Relaxed structures: CaGa4O7

In CaGa4O7, one Ga atom in 8 (site 2 of 2) was replaced by Ti, In or Hg. All runs used one cell of 24 atoms, in which the atoms and the lattice relaxed.

Ti substituting for Ga (site 2 of 2) in CaGa4O7 (C2/c), 1 in 8, spin-polarized, relaxed in r2SCAN:
24
Lattice="1.4667 -0.0248 -5.4776 -6.5164 -4.4669 -0.0127 -6.6575 4.67 -0.0089" pbc="T T T"
O -2.667 0.612 -5.101
O -10.31 -0.423 -4.964
O -3.952 -2.174 -4.724
Ga -0.895 0.755 -4.485
Ga -3.909 -0.441 -4.2
Ca -5.561 2.782 -4.152
Ga -7.075 -0.515 -4.084
O -5.503 0.452 -4.111
Ti -10.12 1.012 -3.711
O -7.045 -2.227 -3.507
O -0.628 -0.619 -3.273
O -8.278 0.551 -3.158
O -3.418 -0.454 -2.37
O -11.023 0.854 -2.086
O -4.61 2.395 -2.029
Ga -1.657 -0.79 -1.759
Ga -4.597 0.679 -1.456
Ca -6.202 -2.576 -1.378
O -6.193 -0.224 -1.348
Ga -7.802 0.662 -1.35
Ga -10.768 -0.626 -0.992
O -7.944 2.379 -0.794
O -1.354 0.557 -0.524
O -8.976 -0.48 -0.435

Ti substituting for Ga (site 2 of 2) in CaGa4O7 (C2/c), 1 in 8, spin-polarized, relaxed in PBEsol (doubtful):
24
Lattice="1.4692 0.0059 -5.4492 -6.6162 -4.596 -0.0108 -6.6137 4.5925 -0.02" pbc="T T T"
O -2.704 0.601 -5.052
O -10.403 -0.533 -4.927
O -3.874 -2.274 -4.693
Ga -0.909 0.781 -4.466
Ga -3.904 -0.512 -4.15
O -5.527 0.366 -4.144
Ca -5.553 2.698 -4.118
Ga -7.099 -0.61 -4.034
Ti -10.121 0.821 -3.73
O -7.132 -2.332 -3.463
O -0.628 -0.62 -3.273
O -8.344 0.539 -3.151
O -3.443 -0.582 -2.322
O -11.124 0.588 -2.222
O -4.622 2.3 -2.033
Ga -1.645 -0.784 -1.741
Ca -6.285 -2.689 -1.372
O -6.238 -0.363 -1.407
Ga -4.637 0.577 -1.438
Ga -7.829 0.575 -1.289
Ga -10.819 -0.85 -1.013
O -7.894 2.309 -0.763
O -1.338 0.6 -0.533
O -9.055 -0.576 -0.424

In substituting for Ga (site 2 of 2) in CaGa4O7 (C2/c), 1 in 8, relaxed in r2SCAN:
24
Lattice="1.4419 -0.013 -5.4885 -6.5143 -4.5305 -0.0327 -6.6382 4.709 -0.0437" pbc="T T T"
O -2.665 0.642 -5.117
O -10.372 -0.677 -4.999
O -3.865 -2.118 -4.855
Ga -0.905 0.787 -4.494
Ga -3.872 -0.443 -4.202
O -5.482 0.422 -4.204
Ga -7.06 -0.519 -4.149
Ca -5.642 2.715 -4.146
In -10.121 0.958 -3.796
O -7.045 -2.231 -3.574
O -0.665 -0.597 -3.29
O -8.156 0.653 -3.207
O -3.41 -0.466 -2.369
O -11.163 0.78 -2.066
O -4.578 2.378 -2.06
Ga -1.641 -0.77 -1.741
Ca -6.223 -2.548 -1.415
O -6.188 -0.205 -1.416
Ga -7.789 0.689 -1.37
Ga -4.581 0.676 -1.449
Ga -10.81 -0.694 -1.029
O -7.96 2.412 -0.829
O -8.999 -0.449 -0.479
O -1.336 0.59 -0.524

In substituting for Ga (site 2 of 2) in CaGa4O7 (C2/c), 1 in 8, relaxed in PBEsol:
24
Lattice="1.4455 -0.012 -5.484 -6.52 -4.5341 -0.0292 -6.6371 4.7029 -0.04" pbc="T T T"
O -2.666 0.648 -5.117
O -10.379 -0.69 -4.977
O -3.874 -2.132 -4.86
Ga -0.898 0.786 -4.495
Ga -3.874 -0.451 -4.21
O -5.484 0.431 -4.203
Ga -7.061 -0.525 -4.127
Ca -5.634 2.714 -4.139
In -10.125 0.949 -3.778
O -7.044 -2.242 -3.551
O -0.652 -0.609 -3.297
O -8.155 0.662 -3.191
O -3.411 -0.478 -2.373
O -4.587 2.381 -2.067
O -11.172 0.782 -2.05
Ga -1.635 -0.771 -1.746
Ga -4.583 0.674 -1.459
Ca -6.228 -2.557 -1.41
O -6.188 -0.226 -1.415
Ga -7.788 0.686 -1.348
Ga -10.817 -0.7 -1.016
O -7.953 2.414 -0.806
O -9.002 -0.464 -0.467
O -1.33 0.6 -0.535

Hg substituting for Ga (site 2 of 2) in CaGa4O7 (C2/c), 1 in 8, spin-polarized, relaxed in r2SCAN:
24
Lattice="1.4741 0.1419 -5.5029 -6.6103 -4.631 0.1095 -6.5637 4.5683 -0.117" pbc="T T T"
O -2.652 0.746 -5.129
O -3.625 -2.063 -5.036
O -10.318 -0.789 -4.911
Ga -0.891 0.876 -4.517
Ga -3.827 -0.414 -4.275
Ga -7.071 -0.487 -4.083
O -5.447 0.403 -4.06
Ca -5.518 2.723 -4.108
Hg -10.465 1.161 -3.676
O -7.007 -2.228 -3.534
O -0.663 -0.488 -3.283
O -8.186 0.601 -3.148
O -3.404 -0.588 -2.41
O -11.317 0.449 -2
O -4.466 2.257 -2.046
Ga -1.635 -0.804 -1.747
Ga -4.582 0.543 -1.478
Ga -7.801 0.589 -1.367
Ca -6.424 -2.645 -1.338
O -6.186 -0.31 -1.273
Ga -10.735 -0.898 -0.925
O -7.841 2.316 -0.802
O -1.382 0.588 -0.554
O -8.957 -0.588 -0.426

Hg substituting for Ga (site 2 of 2) in CaGa4O7 (C2/c), 1 in 8, spin-polarized, relaxed in PBEsol:
24
Lattice="1.4719 0.1352 -5.4992 -6.6043 -4.6463 0.1023 -6.5328 4.5479 -0.1062" pbc="T T T"
O -2.643 0.733 -5.148
O -3.632 -2.105 -5.047
O -10.301 -0.799 -4.878
Ga -0.882 0.861 -4.525
Ga -3.823 -0.44 -4.31
Ga -7.061 -0.517 -4.07
Ca -5.458 2.704 -4.127
O -5.435 0.388 -4.005
Hg -10.432 1.102 -3.672
O -6.986 -2.262 -3.524
O -0.623 -0.501 -3.287
O -8.168 0.589 -3.132
O -3.389 -0.611 -2.436
O -4.454 2.259 -2.062
O -11.258 0.453 -1.963
Ga -1.621 -0.813 -1.761
Ga -4.573 0.534 -1.517
Ca -6.422 -2.672 -1.343
Ga -7.793 0.566 -1.346
O -6.17 -0.342 -1.226
Ga -10.737 -0.937 -0.889
O -7.814 2.295 -0.78
O -1.375 0.592 -0.573
O -8.932 -0.633 -0.416
